Crystal record: Cd2MnSeTe2 (Imm2)

Cd2MnSeTe2 was derived from Cd2MnSTe2 (Imm2; itself made from CdTe by substitution) by replacing S by Se.

Method
The geometry is from PBEsol (VASP, 520 eV cutoff) under symmetry constraints. Single-point runs followed with TASK (GPAW). Values from the machine-learned potential PET-OMat-S follow a separate relaxation.

Computing times, on virtual CPUs of a shared server
Method | k-points | One run
PBEsol (VASP) | 8×8×8 | not given
TASK (GPAW) | 8×8×8 | 23 min on 8 CPUs
PET-OMat-S | n/a | under 1 s on 1 CPU
One run is the wall time to compute the 6-atom cell from scratch, at fixed geometry with those k-points, plus any analysis of its bands, orbitals and charges, which differs between methods.

Spin-orbit coupling is left out of the properties listed below, though the crystal holds Te. The formation energy's elemental references include antiferromagnetic fcc Mn. The spins were started parallel, and another order may lie lower.

Properties
Property | Method and value
Band gap (eV) | PBEsol gives 0.28, TASK gives 1.66
Formation energy (eV/atom) | PBEsol gives −0.291, PET-OMat-S gives −0.411
Spin moment per atom (μB) | PBEsol gives 0.83, TASK gives 0.83
Volume per atom (Å³) | PBEsol gives 30.70, PET-OMat-S gives 32.47

The PBEsol gap is so narrow that the bands may be crossed or inverted.

Stability
At 0 K, PET-OMat-S finds no imaginary vibration in a supercell of 24 atoms.

Structure
The crystal is orthorhombic (Imm2). Its primitive cell in JSON:
{"lattice_angstrom": [[0.0, -4.4594, 0.0], [-4.4491, 0.0, 0.0], [2.2245, -2.2297, -9.2835]], "species": ["Se", "Mn", "Cd", "Cd", "Te", "Te"], "fractional": [[0.425, 0.075, 0.15], [0.9898, 0.0102, 0.0204], [0.345, 0.655, 0.31], [0.6634, 0.3366, 0.6731], [0.7546, 0.7454, 0.4908], [0.0721, 0.4279, 0.8558]]}